Relaxed structures: Al2Te5

In Al2Te5, one Al atom in 10 was replaced by Ge or In. All runs used one cell of 35 atoms, in which the atoms and the lattice relaxed.

Al2Te5 (C2/m), relaxed in r2SCAN+D3(BJ):
{"group": "C2/m", "cell": {"a": 13.723, "b": 4.162, "c": 9.957, "beta": 126.83}, "sites": [["Al", "4i", 0.1278, 0.5, 0.4028], ["Te", "2a", 0, 0, 0], ["Te", "4i", 0.0876, 0.5, 0.8751], ["Te", "4i", 0.1819, 0, 0.6063]]}

Al2Te5 (C2/m), relaxed in rVV10:
{"group": "C2/m", "cell": {"a": 13.61, "b": 4.244, "c": 9.989, "beta": 126.16}, "sites": [["Al", "4i", 0.1249, 0.5, 0.4041], ["Te", "2a", 0, 0, 0], ["Te", "4i", 0.0924, 0.5, 0.8759], ["Te", "4i", 0.1816, 0, 0.6094]]}

Al2Te5 (C2/m), relaxed in r2SCAN+rVV10:
{"group": "C2/m", "cell": {"a": 13.706, "b": 4.168, "c": 9.945, "beta": 126.79}, "sites": [["Al", "4i", 0.1274, 0.5, 0.4028], ["Te", "2a", 0, 0, 0], ["Te", "4i", 0.0884, 0.5, 0.8757], ["Te", "4i", 0.1819, 0, 0.607]]}

Al2Te5 (C2/m), relaxed in HSE06+D3(BJ):
{"group": "C2/m", "cell": {"a": 13.18, "b": 4.106, "c": 9.463, "beta": 126.15}, "sites": [["Al", "4i", 0.1254, 0.5, 0.4021], ["Te", "2a", 0, 0, 0], ["Te", "4i", 0.0973, 0.5, 0.8802], ["Te", "4i", 0.1811, 0, 0.6146]]}

Ge substituting for Al in Al2Te5 (C2/m), 1 in 10, spin-polarized, relaxed in r2SCAN+D3(BJ):
35
Lattice="5.991 0 -7.9098 -7.7131 0 -8.0247 -6.8521 10.44 -0.0574" pbc="T T T"
Te -3.674 2.101 -14.96
Te -6.574 4.15 -12.85
Te -6.573 8.298 -12.873
Al -9.242 8.346 -12.79
Al -2.39 2.094 -12.732
Te -2.964 0 -11.164
Al -0.203 4.201 -11.189
Al -7.055 6.239 -11.247
Ge -0.164 0 -11.087
Te -2.87 4.19 -11.125
Te -2.877 8.352 -11.115
Te -5.768 2.084 -9.001
Te 1.092 4.182 -8.967
Te -5.76 6.258 -9.025
Te 1.191 0 -8.796
Te -0.836 2.083 -7.962
Te -7.705 4.177 -8.032
Te -0.853 6.263 -7.975
Te -7.688 8.357 -8.02
Te 5.973 0 -7.9
Te -9.659 6.281 -7.062
Te -2.794 0 -6.99
Te -2.807 4.159 -7.004
Te -2.813 8.339 -6.993
Te -5.712 2.142 -4.905
Te -5.712 6.29 -4.883
Al -1.529 0 -4.756
Te 1.141 0 -4.805
Al -1.528 4.165 -4.773
Al -8.381 6.275 -4.831
Al -6.2 8.358 -3.253
Al 0.652 2.082 -3.195
Te -2.009 6.25 -3.158
Te -2.016 2.088 -3.148
Te -4.907 8.356 -1.034

Ge substituting for Al in Al2Te5 (C2/m), 1 in 10, spin-polarized, relaxed in rVV10:
35
Lattice="5.9195 0 -7.9776 -7.661 0 -8.1237 -6.7903 10.6593 -0.0731" pbc="T T T"
Te -1.744 0 -16.087
Te -3.73 2.14 -15.123
Te -6.502 8.435 -13.062
Te -6.521 4.225 -13.019
Al -2.426 2.141 -12.855
Al -9.217 8.518 -12.928
Al -6.967 6.358 -11.387
Te -2.993 0 -11.258
Ge -0.139 0 -11.251
Al -0.177 4.302 -11.314
Te -2.89 4.28 -11.219
Te -2.908 8.529 -11.207
Te -5.668 2.13 -9.1
Te -5.668 6.389 -9.118
Te 1.122 4.27 -9.045
Te 1.212 0 -8.873
Te -7.659 4.266 -8.128
Te -0.869 6.393 -8.055
Te -7.638 8.538 -8.122
Te -0.848 2.121 -8.049
Te -9.654 6.409 -7.159
Te -2.857 0 -7.077
Te -2.863 4.251 -7.086
Te -2.859 8.52 -7.072
Te -5.631 2.224 -5.012
Te -5.65 6.434 -4.968
Te 1.138 0 -4.868
Al -8.363 6.409 -4.885
Al -1.581 0 -4.799
Al -1.573 4.25 -4.812
Al -6.113 8.538 -3.303
Te -2.038 2.13 -3.156
Al 0.677 2.122 -3.23
Te -2.019 6.38 -3.168
Te -4.797 8.529 -1.049

In substituting for Al in Al2Te5 (C2/m), 1 in 10, relaxed in r2SCAN+D3(BJ):
35
Lattice="6.0028 0 -7.9591 -7.7159 0 -8.0654 -6.8594 10.4449 -0.0532" pbc="T T T"
Te -3.658 2.106 -15.043
Te -6.566 8.237 -13.009
Te -6.584 4.142 -12.909
Al -9.234 8.349 -12.868
Al -2.374 2.096 -12.815
Al -0.195 4.209 -11.256
Al -7.055 6.236 -11.309
Te -2.899 0 -11.231
In -0.03 0 -11.19
Te -2.864 4.181 -11.191
Te -2.882 8.352 -11.182
Te -5.777 2.087 -9.06
Te -5.778 6.276 -9.075
Te 1.081 4.168 -9.022
Te 1.188 0 -8.761
Te -7.715 4.186 -8.083
Te 5.988 0 -7.954
Te -0.849 2.091 -7.966
Te -0.856 6.259 -8.03
Te -7.708 8.354 -8.019
Te -9.671 6.26 -7.086
Te -2.803 0 -7
Te -2.812 4.185 -7.032
Te -2.801 8.339 -7.03
Te -5.71 2.208 -4.997
Al -8.397 6.27 -4.85
Te -5.728 6.303 -4.896
Al -1.532 0 -4.774
Te 1.134 0 -4.816
Al -1.537 4.174 -4.797
Al -6.216 8.362 -3.261
Te -2.026 2.092 -3.17
Al 0.643 2.082 -3.208
Te -2.008 6.264 -3.178
Te -4.92 8.358 -1.048

In substituting for Al in Al2Te5 (C2/m), 1 in 10, relaxed in rVV10:
35
Lattice="5.9412 0 -8.0401 -7.6649 0 -8.1687 -6.803 10.6517 -0.0643" pbc="T T T"
Te -3.706 2.147 -15.225
Te -6.511 8.387 -13.199
Te -6.529 4.221 -13.089
Al -9.223 8.516 -13.014
Al -2.42 2.135 -12.949
Al -6.97 6.355 -11.457
Al -0.167 4.297 -11.393
Te -2.923 0 -11.334
In 0.011 0 -11.337
Te -2.882 4.265 -11.295
Te -2.9 8.519 -11.289
Te -5.676 2.128 -9.168
Te -5.683 6.402 -9.181
Te 1.12 4.249 -9.116
Te 1.221 0 -8.837
Te -7.661 4.269 -8.185
Te -0.858 2.133 -8.062
Te -0.858 6.382 -8.121
Te -7.661 8.519 -8.126
Te 5.935 0 -8.033
Te -9.664 6.378 -7.189
Te -2.856 0 -7.094
Te -2.861 4.274 -7.125
Te -2.844 8.504 -7.12
Te -5.649 2.265 -5.095
Te -5.667 6.431 -4.984
Te 1.137 0 -4.892
Al -8.382 6.394 -4.908
Al -1.576 0 -4.823
Al -1.579 4.258 -4.844
Al 0.677 2.123 -3.252
Al -6.126 8.529 -3.316
Te -2.038 2.133 -3.185
Te -2.02 6.387 -3.191
Te -4.815 8.523 -1.063

In substituting for Al in Al2Te5 (C2/m), 1 in 10, relaxed in r2SCAN+rVV10:
35
Lattice="5.9918 0 -7.9502 -7.7072 0 -8.0605 -6.8495 10.4567 -0.0552" pbc="T T T"
Te -3.663 2.108 -15.035
Te -6.558 8.248 -13.004
Te -6.576 4.147 -12.904
Al -9.229 8.359 -12.859
Al -2.379 2.098 -12.804
Al -7.043 6.244 -11.301
Te -2.9 0 -11.215
In -0.03 0 -11.181
Te -2.866 4.185 -11.175
Al -0.193 4.213 -11.245
Te -2.885 8.362 -11.168
Te -5.764 6.284 -9.064
Te -5.763 2.09 -9.05
Te 1.085 4.173 -9.009
Te 1.189 0 -8.751
Te -7.706 4.191 -8.077
Te -0.85 2.093 -7.961
Te -0.857 6.266 -8.022
Te -7.7 8.364 -8.016
Te 5.979 0 -7.945
Te -9.667 6.267 -7.087
Te -2.809 0 -7.001
Te -2.818 4.19 -7.032
Te -2.806 8.349 -7.029
Te -5.7 2.209 -4.999
Te -5.718 6.309 -4.899
Al -1.537 0 -4.771
Te 1.133 0 -4.817
Al -1.542 4.179 -4.793
Al -8.391 6.277 -4.848
Al -6.204 8.372 -3.26
Te -2.027 2.094 -3.163
Al 0.646 2.085 -3.205
Te -2.008 6.272 -3.17
Te -4.905 8.367 -1.044

In substituting for Al in Al2Te5 (C2/m), 1 in 10, relaxed in HSE06+D3(BJ):
35
Lattice="5.7002 0 -7.5927 -7.484 0 -7.8126 -6.5921 10.3033 -0.1099" pbc="T T T"
Te -3.731 2.077 -14.521
Te -6.371 8.122 -12.614
Te -6.381 4.087 -12.513
Al -9.015 8.235 -12.439
Al -2.423 2.069 -12.329
Al -6.847 6.149 -10.911
In -0.103 0 -10.758
Al -0.255 4.155 -10.801
Te -2.947 0 -10.749
Te -2.902 4.125 -10.707
Te -2.92 8.242 -10.709
Te -5.523 2.06 -8.716
Te -5.533 6.2 -8.72
Te 1.059 4.103 -8.61
Te 1.141 0 -8.369
Te -7.473 4.13 -7.834
Te -7.488 8.24 -7.762
Te -0.896 2.063 -7.652
Te -0.881 6.173 -7.724
Te 5.692 0 -7.587
Te -9.45 6.164 -6.929
Te -2.864 0 -6.787
Te -2.858 4.14 -6.819
Te -2.839 8.226 -6.818
Te -5.479 2.181 -4.911
Te -5.489 6.216 -4.81
Te 1.106 0 -4.674
Al -8.137 6.185 -4.736
Al -1.538 0 -4.613
Al -1.545 4.119 -4.626
Al -5.973 8.249 -3.178
Al 0.619 2.054 -3.068
Te -2.028 2.062 -3.006
Te -2.01 6.178 -3.005
Te -4.631 8.244 -1.014
